Relaxed structures: ScMn2Ga4

In ScMn2Ga4, one Sc atom in 4 was replaced by Nb, La or Hf. All runs used one cell of 28 atoms, in which the atoms and the lattice relaxed.

ScMn2Ga4 (I4/mmm), spin-polarized, relaxed in PBEsol (GPAW):
{"group": "I4/mmm", "cell": {"a": 6.314, "c": 5.115}, "sites": [["Ga", "8h", 0.2005, 0.2005, 0.5], ["Mn", "4d", 0, 0.5, 0.25], ["Sc", "2a", 0, 0, 0]]}

Nb substituting for Sc in ScMn2Ga4 (I4/mmm), 1 in 4, spin-polarized, relaxed in PBEsol (GPAW):
{"group": "I4/mmm", "cell": {"a": 8.915, "c": 10.201}, "sites": [["Ga", "8i", 0, 0.2954, 0], ["Ga", "8j", 0, 0.3012, 0.5], ["Ga", "16n", 0, 0.2001, 0.2473], ["Mn", "16m", 0.2483, 0.2483, 0.3746], ["Nb", "2a", 0, 0, 0], ["Sc", "2b", 0, 0, 0.5], ["Sc", "4d", 0, 0.5, 0.25]]}

La substituting for Sc in ScMn2Ga4 (I4/mmm), 1 in 4, spin-polarized, relaxed in PBEsol (GPAW):
{"group": "I4/mmm", "cell": {"a": 9.053, "c": 10.296}, "sites": [["Ga", "8i", 0, 0.3144, 0], ["Ga", "8j", 0, 0.2921, 0.5], ["Ga", "16n", 0, 0.2022, 0.252], ["La", "2a", 0, 0, 0], ["Mn", "16m", 0.2499, 0.2499, 0.1253], ["Sc", "2b", 0, 0, 0.5], ["Sc", "4d", 0, 0.5, 0.25]]}

Hf substituting for Sc in ScMn2Ga4 (I4/mmm), 1 in 4, spin-polarized, relaxed in PBEsol (GPAW):
{"group": "I4/mmm", "cell": {"a": 8.94, "c": 10.224}, "sites": [["Ga", "8i", 0, 0.2999, 0], ["Ga", "8j", 0, 0.2995, 0.5], ["Ga", "16n", 0, 0.2004, 0.2488], ["Hf", "2a", 0, 0, 0], ["Mn", "16m", 0.2494, 0.2494, 0.3745], ["Sc", "2b", 0, 0, 0.5], ["Sc", "4d", 0, 0.5, 0.25]]}
